Relaxed structures: Li2TaNbO6

In Li2TaNbO6, every Li atom was replaced by Na or K. Each began in the structure of Li2TaNbO6, and the atoms and the lattice relaxed within its symmetry.

K2TaNbO6 (P4/mmm), relaxed in PBEsol (Quantum ESPRESSO):
{"group": "P4/mmm", "cell": {"a": 5.638, "c": 3.986}, "sites": [["K", "2e", 0, 0.5, 0.5], ["Nb", "1a", 0, 0, 0], ["O", "1b", 0, 0, 0.5], ["O", "1d", 0.5, 0.5, 0.5], ["O", "4j", 0.2499, 0.2499, 0], ["Ta", "1c", 0.5, 0.5, 0]]}
